Relaxed structures: LiZr2S4

Biaxial strain was applied to LiZr2S4 in the (100) plane. Positive strain is tensile. Indices refer to the conventional cell of the ordered crystal (C2/m). The atoms and the rest of the lattice relaxed, so that the only stress is the imposed one.

LiZr2S4 (C2/m), relaxed in PBEsol (Quantum ESPRESSO):
{"group": "C2/m", "cell": {"a": 13.883, "b": 3.564, "c": 6.182, "beta": 116.08}, "sites": [["Li", "2d", 0, 0.5, 0.5], ["S", "4i", 0.1256, 0.5, 0.9546], ["S", "4i", 0.1293, 0, 0.4692], ["Zr", "4i", 0.2443, 0, 0.2401]]}

LiZr2S4 (C2/m), relaxed in PBE (CP2K):
{"group": "C2/m", "cell": {"a": 14.173, "b": 3.623, "c": 6.287, "beta": 115.65}, "sites": [["Li", "2d", 0, 0.5, 0.5], ["S", "4i", 0.128, 0.5, 0.9568], ["S", "4i", 0.1321, 0, 0.4742], ["Zr", "4i", 0.2435, 0, 0.2386]]}

LiZr2S4 (C2/m), -1.2% biaxial strain in the (100) plane, relaxed in r2SCAN (VASP):
{"group": "C2/m", "cell": {"a": 14.07, "b": 3.579, "c": 6.213, "beta": 115.78}, "sites": [["Li", "2d", 0, 0.5, 0.5], ["S", "4i", 0.127, 0.5, 0.9553], ["S", "4i", 0.1306, 0, 0.4714], ["Zr", "4i", 0.2438, 0, 0.2398]]}

LiZr2S4 (C2/m), -1.2% biaxial strain in the (100) plane, relaxed in PBEsol (Quantum ESPRESSO):
{"group": "C2/m", "cell": {"a": 13.921, "b": 3.521, "c": 6.108, "beta": 115.73}, "sites": [["Li", "2d", 0, 0.5, 0.5], ["S", "4i", 0.1252, 0.5, 0.9555], ["S", "4i", 0.1282, 0, 0.4666], ["Zr", "4i", 0.2453, 0, 0.2413]]}

LiZr2S4 (C2/m), -1.2% biaxial strain in the (100) plane, relaxed in PBE (CP2K):
{"group": "C2/m", "cell": {"a": 14.21, "b": 3.58, "c": 6.212, "beta": 115.27}, "sites": [["Li", "2d", 0, 0.5, 0.5], ["S", "4i", 0.1277, 0.5, 0.958], ["S", "4i", 0.131, 0, 0.4718], ["Zr", "4i", 0.2445, 0, 0.2398]]}

LiZr2S4 (C2/m), -2.4% biaxial strain in the (100) plane, relaxed in r2SCAN (VASP):
{"group": "C2/m", "cell": {"a": 14.107, "b": 3.536, "c": 6.137, "beta": 115.42}, "sites": [["Li", "2d", 0, 0.5, 0.5], ["S", "4i", 0.1267, 0.5, 0.9561], ["S", "4i", 0.1296, 0, 0.4691], ["Zr", "4i", 0.2447, 0, 0.2409]]}

LiZr2S4 (C2/m), -2.4% biaxial strain in the (100) plane, relaxed in PBEsol (Quantum ESPRESSO):
{"group": "C2/m", "cell": {"a": 13.96, "b": 3.479, "c": 6.034, "beta": 115.39}, "sites": [["Li", "2d", 0, 0.5, 0.5], ["S", "4i", 0.1248, 0.5, 0.9562], ["S", "4i", 0.1272, 0, 0.4641], ["Zr", "4i", 0.2461, 0, 0.2424]]}

LiZr2S4 (C2/m), -2.4% biaxial strain in the (100) plane, relaxed in PBE (CP2K):
{"group": "C2/m", "cell": {"a": 14.247, "b": 3.536, "c": 6.137, "beta": 114.93}, "sites": [["Li", "2d", 0, 0.5, 0.5], ["S", "4i", 0.1272, 0.5, 0.9588], ["S", "4i", 0.13, 0, 0.4694], ["Zr", "4i", 0.2454, 0, 0.241]]}

LiZr2S4 (C2/m), -3.6% biaxial strain in the (100) plane, relaxed in r2SCAN (VASP):
{"group": "C2/m", "cell": {"a": 14.147, "b": 3.492, "c": 6.062, "beta": 115.08}, "sites": [["Li", "2d", 0, 0.5, 0.5], ["S", "4i", 0.1263, 0.5, 0.9568], ["S", "4i", 0.1287, 0, 0.4668], ["Zr", "4i", 0.2455, 0, 0.2419]]}

LiZr2S4 (C2/m), -3.6% biaxial strain in the (100) plane, relaxed in PBEsol (Quantum ESPRESSO):
{"group": "C2/m", "cell": {"a": 14.001, "b": 3.436, "c": 5.96, "beta": 115.06}, "sites": [["Li", "2d", 0, 0.5, 0.5], ["S", "4i", 0.1244, 0.5, 0.9567], ["S", "4i", 0.1262, 0, 0.4616], ["Zr", "4i", 0.2469, 0, 0.2434]]}

LiZr2S4 (C2/m), -3.6% biaxial strain in the (100) plane, relaxed in PBE (CP2K):
{"group": "C2/m", "cell": {"a": 14.288, "b": 3.493, "c": 6.061, "beta": 114.6}, "sites": [["Li", "2d", 0, 0.5, 0.5], ["S", "4i", 0.1269, 0.5, 0.9595], ["S", "4i", 0.129, 0, 0.4669], ["Zr", "4i", 0.2463, 0, 0.2421]]}

LiZr2S4 (C2/m), -3.6% biaxial strain in the (100) plane, other dimensions held, relaxed in r2SCAN (VASP):
{"group": "C2/m", "cell": {"a": 13.939, "b": 3.492, "c": 6.062, "beta": 115.34}, "sites": [["Li", "2d", 0, 0.5, 0.5], ["S", "4i", 0.1242, 0.5, 0.9553], ["S", "4i", 0.1272, 0, 0.4659], ["Zr", "4i", 0.2452, 0, 0.2414]]}

LiZr2S4 (C2/m), -3.6% biaxial strain in the (100) plane, other dimensions held, relaxed in PBEsol (Quantum ESPRESSO):
{"group": "C2/m", "cell": {"a": 13.788, "b": 3.436, "c": 5.96, "beta": 115.25}, "sites": [["Li", "2d", 0, 0.5, 0.5], ["S", "4i", 0.1222, 0.5, 0.9556], ["S", "4i", 0.1247, 0, 0.4608], ["Zr", "4i", 0.2467, 0, 0.2429]]}

LiZr2S4 (C2/m), -3.6% biaxial strain in the (100) plane, other dimensions held, relaxed in PBE (CP2K):
{"group": "C2/m", "cell": {"a": 14.077, "b": 3.493, "c": 6.061, "beta": 114.81}, "sites": [["Li", "2d", 0, 0.5, 0.5], ["S", "4i", 0.1248, 0.5, 0.9583], ["S", "4i", 0.1276, 0, 0.4662], ["Zr", "4i", 0.2459, 0, 0.2415]]}
